Relaxed structures: Si4CGe3

The amount of Al in Si4CGe3 was varied, by putting it in place of one Si atom (site 1 of 4) in cells of 32 and 8 atoms. In each cell the atoms and the lattice relaxed.

Al substituting for Si (site 1 of 4) in Si4CGe3 (R3m), 6.25% Al, relaxed in r2SCAN (VASP):
{"group": "R3m", "cell": {"a": 7.444, "c": 37.131}, "sites": [["Al", "3a", 0, 0, 0.0002], ["C", "3a", 0, 0, 0.4399], ["C", "9b", 0.0029, 0.5015, 0.4397], ["Ge", "3a", 0, 0, 0.1825], ["Ge", "3a", 0, 0, 0.6929], ["Ge", "3a", 0, 0, 0.9355], ["Ge", "9b", 0.0018, 0.5009, 0.1824], ["Ge", "9b", 0.1668, 0.3335, 0.2713], ["Ge", "9b", 0.1669, 0.3337, 0.0273], ["Si", "3a", 0, 0, 0.2468], ["Si", "3a", 0, 0, 0.4906], ["Si", "3a", 0, 0, 0.7575], ["Si", "9b", 0.0008, 0.5004, 0.4909], ["Si", "9b", 0.0011, 0.5005, 0.2462], ["Si", "9b", 0.0027, 0.5014, 0.0027], ["Si", "9b", 0.1689, 0.3378, 0.0909]]}

Al substituting for Si (site 1 of 4) in Si4CGe3 (R3m), 6.25% Al, relaxed in PBEsol (Quantum ESPRESSO):
{"group": "R3m", "cell": {"a": 7.414, "c": 37.175}, "sites": [["Al", "3a", 0, 0, 0.9997], ["C", "3a", 0, 0, 0.4395], ["C", "9b", 0.0027, 0.5013, 0.4395], ["Ge", "3a", 0, 0, 0.1825], ["Ge", "3a", 0, 0, 0.6933], ["Ge", "3a", 0, 0, 0.9351], ["Ge", "9b", 0.0001, 0.5, 0.9382], ["Ge", "9b", 0.0011, 0.5005, 0.6944], ["Ge", "9b", 0.0021, 0.5011, 0.1823], ["Si", "3a", 0, 0, 0.2466], ["Si", "3a", 0, 0, 0.4902], ["Si", "3a", 0, 0, 0.7578], ["Si", "9b", 0.0007, 0.5004, 0.4906], ["Si", "9b", 0.0022, 0.5011, 0.246], ["Si", "9b", 0.0032, 0.5016, 0.0028], ["Si", "9b", 0.1687, 0.3374, 0.0913]]}

Al substituting for Si (site 1 of 4) in Si4CGe3 (R3m), 25% Al, relaxed in r2SCAN (VASP):
8
Lattice="1.8362 -3.1804 0 -1.8362 -3.1804 0 0 2.1203 -12.7945" pbc="T T T"
Ge 0 0 -11.595
Si 0 0 -9.229
C 0 -2.12 -8.652
Si 0 -2.12 -6.754
Ge 0 -4.241 -5.801
Si 0 -4.241 -3.434
Ge 0 0 -2.488
Al 0 0 -0.026

Al substituting for Si (site 1 of 4) in Si4CGe3 (R3m), 25% Al, relaxed in PBEsol (Quantum ESPRESSO):
8
Lattice="1.8254 -3.1617 0 -1.8254 -3.1617 0 0 2.1078 -12.8332" pbc="T T T"
Ge 0 0 -11.612
Si 0 0 -9.241
C 0 -2.108 -8.687
Si 0 -2.108 -6.787
Ge 0 -4.216 -5.818
Si 0 -4.216 -3.455
Ge 0 0 -2.492
Al 0 0 -0.032
